CaAl2SiGeO8 (P3)

CaAl2SiGeO8 was built from BaAl2Si2O8 (P-3) by replacing Ba by Ca, then replacing 50% of the Si by Ge in an ordered pattern.

Method
r2SCAN: meta-GGA DFT (our DFT code), gave the structure
G0W0@r2SCAN: many-body GW (VASP), at the r2SCAN geometry
PBEsol: plane-wave DFT (our DFT code), relaxed for itself

Computing times, on virtual CPUs of a shared AMD EPYC server
Method | k-points | One run
r2SCAN (our DFT code) | 6×6×4 | 56 s on 1 CPU
PBEsol (our DFT code) | 6×6×4 | 30 s on 1 CPU
SCAN+rVV10 (VASP) | 6×6×4 | not given
r2SCAN+D3(BJ)-ATM (our DFT code) | 6×6×4 | 36 s on 1 CPU
HSE06 (our DFT code) | 4×4×2 | 47 s on 1 CPU
DSH (our DFT code) | 4×4×2 | 88 s on 1 CPU
G0W0@r2SCAN (VASP) | 3×3×2 | not given
evGW0@r2SCAN (VASP) | 3×3×2 | not given
RPA@r2SCAN (VASP) | n/a | not given
G0W0+BSE (VASP) | 5×5×3 | not given
One run is the wall time to compute the 13-atom cell from scratch, at fixed geometry with those k-points, plus any analysis of its bands, orbitals and charges, which differs between methods. One run of DSH (our DFT code) leaves out the run for its permittivity. The time of a method with +BSE in its name includes its semilocal bands and screening, but not the run whose gap it borrows. The RPA's time for a cell covers about twenty starts of its program, on the primitive cell and several k-meshes, which count as one run.

The G0W0@r2SCAN gap is rough, as its basis and k-mesh aren't fully converged.

Structure
data_CaAl2SiGeO8
_symmetry_space_group_name_H-M 'P3'
_symmetry_Int_Tables_number 143
_cell_length_a 5.173
_cell_length_b 5.173
_cell_length_c 7.425
_cell_angle_alpha 90
_cell_angle_beta 90
_cell_angle_gamma 120
loop_
_atom_site_label
_atom_site_fract_x
_atom_site_fract_y
_atom_site_fract_z
O1 0.3333 0.6667 0.5019
O2 0.6667 0.3333 0.4872
O3 0.37 0.0021 0.811
O4 0.6179 0.0154 0.1924
Al1 0.3333 0.6667 0.2745
Al2 0.6667 0.3333 0.7179
Ge1 0.3333 0.6667 0.7293
Si1 0.6667 0.3333 0.2727
Ca1 0 0 0.0063

Stability
At 0 K, r2SCAN finds no imaginary vibration at the zone centre. Its r2SCAN energy of mixing from CaAl2Si2O8 and CaAl2Ge2O8 in the P-3 structure is +5 meV/atom. The RPA's numerical error is about 5 meV per atom in a crystal with a clear gap and 15 in one without, or at times three times that, so it doesn't resolve smaller differences. In RPA@r2SCAN (VASP), at the r2SCAN geometry, this crystal's formation energy from the elements is −3.012 eV/atom, and its energy of mixing from CaAl2Si2O8 and CaAl2Ge2O8 in the P-3 structure is 5.7 meV/atom.

Properties
Property | r2SCAN | G0W0@r2SCAN | PBEsol
Band gap (eV) | 4.99 | 7.44 | 4.19
Formation energy (eV/atom) | −2.948 | n/a | −2.755
Volume per atom (Å³) | 13.24 | n/a | 13.26
Mean static permittivity | 6.6 | n/a | 7.2

In r2SCAN the gap is indirect; the valence edge is mainly O p. The self-consistent evGW0@r2SCAN in the program VASP gives a band gap of 7.76 eV. Excitons were added by the Bethe-Salpeter equation (G0W0+BSE, in VASP), on PBEsol bands moved rigidly to the gap of G0W0@r2SCAN. In tests, such excitons' binding energies lay up to 35% above those of published calculations. The ions are held still. In a polar crystal their screening weakens the real binding, at times severalfold if it is well under 1 eV. The equation's k-mesh and limited bands can put its refractive index 5% off, or 10% near the absorption edge. Too narrow a borrowed gap puts the excitons too low by as much, and an index too high. In G0W0+BSE, the lowest direct exciton's binding energy is 1.07 eV, the lowest bright exciton's energy is 6.45 eV and the mean refractive index at 589 nm is 1.64. The binding energy counts from the smallest direct gap, and that exciton is bright.